Relaxed structures: Co2NiCu2

In Co2NiCu2, every Ni atom was replaced by Ti, Ag or Pt. Each began in the structure of Co2NiCu2, and the atoms and the lattice relaxed within its symmetry.

Co2NiCu2 (R-3m), spin-polarized, relaxed in PBEsol (VASP):
{"group": "R-3m", "cell": {"a": 2.465, "c": 30.654}, "sites": [["Co", "6c", 0, 0, 0.398], ["Cu", "6c", 0, 0, 0.2009], ["Ni", "3a", 0, 0, 0]]}

Co2AgCu2 (R-3m), spin-polarized, relaxed in PBEsol (VASP):
{"group": "R-3m", "cell": {"a": 2.573, "c": 31.853}, "sites": [["Ag", "3a", 0, 0, 0], ["Co", "6c", 0, 0, 0.4051], ["Cu", "6c", 0, 0, 0.1987]]}

Co2PtCu2 (R-3m), held on the lattice of Co2NiCu2, spin-polarized, relaxed in PBEsol (VASP):
{"group": "R-3m", "cell": {"a": 2.465, "c": 30.654}, "sites": [["Co", "6c", 0, 0, 0.4034], ["Cu", "6c", 0, 0, 0.1991], ["Pt", "3a", 0, 0, 0]]}
